In7AlN8 (Pm)

The starting structure is that of InN (P6_3mc), with 1/8 of the In replaced by Al in one ordered arrangement.

Structure relaxed by r2SCAN in the program VASP. Also run on that structure: the hybrid HSE06 (VASP). Relaxed separately: PBE (VASP).

Computing times, on virtual CPUs of a shared server
Method | k-points | One run
r2SCAN (VASP) | 5×8×3 | not given
r2SCAN (GPAW) | 5×8×3 | 8.4 min on 8 CPUs
PBE (VASP) | 5×8×3 | not given
rSCAN (VASP) | 5×8×3 | not given
HSE06 (VASP) | 3×4×2 | not given
One run is the wall time to compute the 16-atom cell from scratch, at fixed geometry with those k-points, plus any analysis of its bands, orbitals and charges, which differs between methods.

The crystal is monoclinic (Pm). Its primitive cell in extended XYZ format, in Å:
16
Lattice="6.0582 0 0 0 3.4866 0 -0.0086 0 11.2996" pbc="T T T"
N 2.011 1.743 6.341
N 0.824 0 9.085
N 2.041 1.743 0.632
N 1 0 3.517
N 5.053 0 6.548
N 4.196 1.743 8.989
N 5.027 0 0.674
N 4.044 1.743 3.586
Al 5.065 0 8.443
In 1.998 1.743 8.48
In 0.973 0 11.255
In 2.036 1.743 2.819
In 0.977 0 5.682
In 4.056 1.743 11.185
In 5.033 0 2.825
In 4.06 1.743 5.759

Property | r2SCAN | HSE06 | PBE
Band gap (eV) | 0.36 | 1.02 | 0.00
Formation energy (eV/atom) | −0.283 | n/a | −0.058
Volume per atom (Å³) | 14.92 | n/a | 15.33
Harmonic-mean electron mass (m_e) | 0.055 | n/a | n/a
Harmonic-mean hole mass (m_e) | 0.17 | n/a | n/a

In r2SCAN the gap is direct; the valence edge is mainly N p; the conduction edge is mainly N s and In s. The tight-binding model GFN1-xTB disagrees on the volume per atom, giving 16.72 Å³.

The measured optical gap is 1.8 eV at 300 K (Sun et al., 2022; on samples of about this composition whose sites are disordered; an optical onset is not the band gap), while HSE06 gives 1.02 eV.

At 0 K, the machine-learned potential PET-OMAD-S finds no imaginary vibration in a supercell of 32 atoms.